Crystal record: CdPbSnS3 (Pmn21)

This crystal was built from Pb2SnS3 (Pmmn) by replacing 50% of the Pb by Cd in an ordered pattern.

Our DFT code relaxed the cell in PBEsol, with our DFT code's soft PAW datasets, plane waves to 420 eV, Gaussian smearing of 0.1 eV. A copy was also relaxed with the hybrid HSE06 (our DFT code) and the machine-learned potential PET-MAD-S 1.6.

Computing times, on virtual CPUs of a shared Intel Xeon server
Method | k-points | One run
PBEsol (our DFT code) | 7×3×5 | 1.8 min on 1 CPU
r2SCAN (our DFT code) | 7×3×5 | 1.8 min on 1 CPU
HSE06 (our DFT code) | 7×3×5 | 3 min on 6 CPUs
PET-MAD-S 1.6 | n/a | under 1 s on 1 CPU
One run is the wall time to compute the 12-atom cell from scratch, at fixed geometry with those k-points, plus any analysis of its bands, orbitals and charges, which differs between methods.

Spin-orbit coupling is left out of the properties listed below, though the crystal holds Pb. The formation energy's elemental references include the S8 molecule.

Property | PBEsol | HSE06 | PET-MAD-S 1.6
Band gap (eV) | 0.65 | 1.32 | n/a
Formation energy (eV/atom) | −0.519 | −0.528 | −0.628
Volume per atom (Å³) | 23.12 | 24.24 | 24.27
Bulk modulus (GPa) | 46 | n/a | 41
Harmonic-mean electron mass (m_e) | n/a | 0.348 | n/a
Harmonic-mean hole mass (m_e) | n/a | 0.44 | n/a

In PBEsol the gap is indirect; the valence edge is mainly S p. Local-orbital rev-vdW-DF2 in the program CP2K disagrees on the harmonic-mean electron mass, giving 0.197 m_e.

At 0 K, PBEsol finds no imaginary vibration at the zone centre. Its PBEsol energy of mixing from Pb2SnS3 and Cd2SnS3 in the Pmmn structure is +7 meV/atom.

data_CdPbSnS3
_symmetry_space_group_name_H-M 'Pmn21'
_symmetry_Int_Tables_number 31
_cell_length_a 3.933
_cell_length_b 5.966
_cell_length_c 11.827
_cell_angle_alpha 90
_cell_angle_beta 90
_cell_angle_gamma 90
loop_
_atom_site_label
_atom_site_fract_x
_atom_site_fract_y
_atom_site_fract_z
S1 0 0.8492 0.0206
S2 0 0.6772 0.6603
S3 0 0.8245 0.3156
Sn1 0 0.2767 0.9955
Cd1 0 0.2336 0.6683
Pb1 0 0.2763 0.3398